Relaxed structures: Ta3NbTi2C6

In Ta3NbTi2C6, one Ti atom in 8 (site 1 of 2) was replaced by Sc or Mn. All runs used one cell of 48 atoms, in which the atoms and the lattice relaxed.

Ta3NbTi2C6 (P3m1), relaxed in PBEsol:
{"group": "P3m1", "cell": {"a": 3.112, "c": 15.205}, "sites": [["C", "1a", 0, 0, 0.0839], ["C", "1a", 0, 0, 0.5839], ["C", "1b", "1/3", "2/3", 0.2547], ["C", "1b", "1/3", "2/3", 0.7463], ["C", "1c", "2/3", "1/3", 0.4163], ["C", "1c", "2/3", "1/3", 0.915], ["Nb", "1c", "2/3", "1/3", 0.17], ["Ta", "1a", 0, 0, 0.8295], ["Ta", "1b", "1/3", "2/3", 0.0002], ["Ta", "1b", "1/3", "2/3", 0.5002], ["Ti", "1a", 0, 0, 0.3346], ["Ti", "1c", "2/3", "1/3", 0.6653]]}

Ta3NbTi2C6 (P3m1), relaxed in HSE06:
{"group": "P3m1", "cell": {"a": 3.117, "c": 15.243}, "sites": [["C", "1a", 0, 0, 0.2536], ["C", "1a", 0, 0, 0.7455], ["C", "1b", "1/3", "2/3", 0.0848], ["C", "1b", "1/3", "2/3", 0.5838], ["C", "1c", "2/3", "1/3", 0.416], ["C", "1c", "2/3", "1/3", 0.916], ["Nb", "1b", "1/3", "2/3", 0.8303], ["Ta", "1a", 0, 0, 0.4998], ["Ta", "1a", 0, 0, 0.9995], ["Ta", "1c", "2/3", "1/3", 0.1702], ["Ti", "1b", "1/3", "2/3", 0.3347], ["Ti", "1c", "2/3", "1/3", 0.6657]]}

Sc substituting for Ti (site 1 of 2) in Ta3NbTi2C6 (P3m1), 1 in 8, relaxed in PBEsol:
{"group": "P3m1", "cell": {"a": 6.236, "c": 15.254}, "sites": [["C", "1a", 0, 0, 0.0831], ["C", "1a", 0, 0, 0.5848], ["C", "1b", "1/3", "2/3", 0.4169], ["C", "1b", "1/3", "2/3", 0.9147], ["C", "1c", "2/3", "1/3", 0.2542], ["C", "1c", "2/3", "1/3", 0.7468], ["C", "3d", 0.001, 0.5005, 0.585], ["C", "3d", 0.1666, 0.3333, 0.7468], ["C", "3d", 0.1702, 0.3404, 0.2519], ["C", "3d", 0.3334, 0.1667, 0.9146], ["C", "3d", 0.3398, 0.1699, 0.4189], ["C", "3d", 0.5004, 0.0007, 0.0827], ["Nb", "1b", "1/3", "2/3", 0.1668], ["Nb", "3d", 0.3342, 0.1671, 0.1689], ["Sc", "1a", 0, 0, 0.3347], ["Ta", "1a", 0, 0, 0.8292], ["Ta", "1c", "2/3", "1/3", 0.0002], ["Ta", "1c", "2/3", "1/3", 0.5029], ["Ta", "3d", 0.0001, 0.5001, 0.8297], ["Ta", "3d", 0.1667, 0.3334, 0.9995], ["Ta", "3d", 0.1669, 0.3338, 0.5012], ["Ti", "1b", "1/3", "2/3", 0.6659], ["Ti", "3d", 0.0002, 0.5001, 0.3344], ["Ti", "3d", 0.3329, 0.1665, 0.6662]]}

Sc substituting for Ti (site 1 of 2) in Ta3NbTi2C6 (P3m1), 1 in 8, relaxed in r2SCAN:
{"group": "P3m1", "cell": {"a": 6.275, "c": 15.358}, "sites": [["C", "1a", 0, 0, 0.0824], ["C", "1a", 0, 0, 0.5846], ["C", "1b", "1/3", "2/3", 0.4174], ["C", "1b", "1/3", "2/3", 0.9148], ["C", "1c", "2/3", "1/3", 0.2538], ["C", "1c", "2/3", "1/3", 0.7475], ["C", "3d", 0.0011, 0.5005, 0.5847], ["C", "3d", 0.1666, 0.3332, 0.7475], ["C", "3d", 0.1703, 0.3406, 0.2515], ["C", "3d", 0.3334, 0.1667, 0.9147], ["C", "3d", 0.3398, 0.1699, 0.4195], ["C", "3d", 0.5004, 0.0008, 0.0821], ["Nb", "1b", "1/3", "2/3", 0.1666], ["Nb", "3d", 0.3342, 0.1671, 0.1687], ["Sc", "1a", 0, 0, 0.3347], ["Ta", "1a", 0, 0, 0.8293], ["Ta", "1c", "2/3", "1/3", 0.0003], ["Ta", "1c", "2/3", "1/3", 0.5028], ["Ta", "3d", 0.0001, 0.5, 0.8298], ["Ta", "3d", 0.1667, 0.3333, 0.9994], ["Ta", "3d", 0.1669, 0.3338, 0.5013], ["Ti", "1b", "1/3", "2/3", 0.666], ["Ti", "3d", 0.0003, 0.5002, 0.3343], ["Ti", "3d", 0.3329, 0.1665, 0.6663]]}

Sc substituting for Ti (site 1 of 2) in Ta3NbTi2C6 (P3m1), 1 in 8, relaxed in HSE06:
{"group": "P3m1", "cell": {"a": 6.247, "c": 15.294}, "sites": [["C", "1a", 0, 0, 0.0831], ["C", "1a", 0, 0, 0.585], ["C", "1b", "1/3", "2/3", 0.4168], ["C", "1b", "1/3", "2/3", 0.9149], ["C", "1c", "2/3", "1/3", 0.254], ["C", "1c", "2/3", "1/3", 0.7469], ["C", "3d", 0.0011, 0.5006, 0.5851], ["C", "3d", 0.1666, 0.3332, 0.7469], ["C", "3d", 0.1705, 0.341, 0.2516], ["C", "3d", 0.3334, 0.1667, 0.9147], ["C", "3d", 0.3401, 0.1701, 0.4189], ["C", "3d", 0.5004, 0.0008, 0.0828], ["Nb", "1b", "1/3", "2/3", 0.1665], ["Nb", "3d", 0.3342, 0.1671, 0.1688], ["Sc", "1a", 0, 0, 0.3345], ["Ta", "1a", 0, 0, 0.8294], ["Ta", "1c", "2/3", "1/3", 0.0005], ["Ta", "1c", "2/3", "1/3", 0.5028], ["Ta", "3d", 0.0001, 0.5, 0.83], ["Ta", "3d", 0.1667, 0.3333, 0.9996], ["Ta", "3d", 0.1669, 0.3338, 0.501], ["Ti", "1b", "1/3", "2/3", 0.6659], ["Ti", "3d", 0.0003, 0.5002, 0.3342], ["Ti", "3d", 0.3328, 0.1664, 0.6661]]}

Mn substituting for Ti (site 1 of 2) in Ta3NbTi2C6 (P3m1), 1 in 8, spin-polarized, relaxed in PBEsol:
{"group": "P3m1", "cell": {"a": 6.216, "c": 15.157}, "sites": [["C", "1a", 0, 0, 0.0847], ["C", "1a", 0, 0, 0.5831], ["C", "1b", "1/3", "2/3", 0.4153], ["C", "1b", "1/3", "2/3", 0.9153], ["C", "1c", "2/3", "1/3", 0.2556], ["C", "1c", "2/3", "1/3", 0.746], ["C", "3d", 0.0011, 0.5006, 0.0852], ["C", "3d", 0.1642, 0.3284, 0.2566], ["C", "3d", 0.1666, 0.3333, 0.7459], ["C", "3d", 0.3295, 0.1647, 0.4145], ["C", "3d", 0.3335, 0.1668, 0.9153], ["C", "3d", 0.5006, 0.0012, 0.5826], ["Mn", "1a", 0, 0, 0.3357], ["Nb", "1b", "1/3", "2/3", 0.1694], ["Nb", "3d", 0.3327, 0.1663, 0.1716], ["Ta", "1a", 0, 0, 0.8288], ["Ta", "1c", "2/3", "1/3", 0.0021], ["Ta", "1c", "2/3", "1/3", 0.4999], ["Ta", "3d", 0, 0.5, 0.8296], ["Ta", "3d", 0.1663, 0.3326, 0.4987], ["Ta", "3d", 0.1666, 0.3331, 0.0005], ["Ti", "1b", "1/3", "2/3", 0.6648], ["Ti", "3d", 0.3326, 0.1663, 0.6648], ["Ti", "3d", 0.5, 0, 0.3346]]}

Mn substituting for Ti (site 1 of 2) in Ta3NbTi2C6 (P3m1), 1 in 8, spin-polarized, relaxed in r2SCAN (doubtful):
{"group": "P3m1", "cell": {"a": 6.256, "c": 15.282}, "sites": [["C", "1a", 0, 0, 0.0837], ["C", "1a", 0, 0, 0.5832], ["C", "1b", "1/3", "2/3", 0.4162], ["C", "1b", "1/3", "2/3", 0.9152], ["C", "1c", "2/3", "1/3", 0.255], ["C", "1c", "2/3", "1/3", 0.7469], ["C", "3d", 0.0015, 0.5007, 0.0841], ["C", "3d", 0.1642, 0.3283, 0.2556], ["C", "3d", 0.1666, 0.3332, 0.7468], ["C", "3d", 0.3298, 0.1649, 0.4157], ["C", "3d", 0.3336, 0.1668, 0.9152], ["C", "3d", 0.5007, 0.0014, 0.5828], ["Mn", "1a", 0, 0, 0.3353], ["Nb", "1b", "1/3", "2/3", 0.1674], ["Nb", "3d", 0.3332, 0.1666, 0.1707], ["Ta", "1a", 0, 0, 0.8285], ["Ta", "1c", "2/3", "1/3", 0.0024], ["Ta", "1c", "2/3", "1/3", 0.5015], ["Ta", "3d", 0.0001, 0.5001, 0.8298], ["Ta", "3d", 0.1665, 0.3331, 0.4994], ["Ta", "3d", 0.1667, 0.3333, 0.0001], ["Ti", "1b", "1/3", "2/3", 0.6649], ["Ti", "3d", 0.3329, 0.1664, 0.6653], ["Ti", "3d", 0.5, 0, 0.3345]]}

Mn substituting for Ti (site 1 of 2) in Ta3NbTi2C6 (P3m1), 1 in 8, spin-polarized, relaxed in HSE06 (doubtful):
{"group": "P3m1", "cell": {"a": 6.235, "c": 15.254}, "sites": [["C", "1a", 0, 0, 0.0839], ["C", "1a", 0, 0, 0.5841], ["C", "1b", "1/3", "2/3", 0.4158], ["C", "1b", "1/3", "2/3", 0.9151], ["C", "1c", "2/3", "1/3", 0.2549], ["C", "1c", "2/3", "1/3", 0.7466], ["C", "3d", 0.0007, 0.5004, 0.0839], ["C", "3d", 0.1666, 0.3331, 0.7464], ["C", "3d", 0.1674, 0.3348, 0.2531], ["C", "3d", 0.3337, 0.1669, 0.915], ["C", "3d", 0.3359, 0.168, 0.4175], ["C", "3d", 0.5001, 0.0002, 0.5841], ["Mn", "1a", 0, 0, 0.335], ["Nb", "1b", "1/3", "2/3", 0.1659], ["Nb", "3d", 0.3331, 0.1665, 0.1704], ["Ta", "1a", 0, 0, 0.8285], ["Ta", "1c", "2/3", "1/3", 0.0026], ["Ta", "1c", "2/3", "1/3", 0.503], ["Ta", "3d", 0.0003, 0.5001, 0.83], ["Ta", "3d", 0.1665, 0.333, 0.4995], ["Ta", "3d", 0.1667, 0.3334, 0.9999], ["Ti", "1b", "1/3", "2/3", 0.665], ["Ti", "3d", 0.3327, 0.1663, 0.6657], ["Ti", "3d", 0.5001, 0.0002, 0.3344]]}
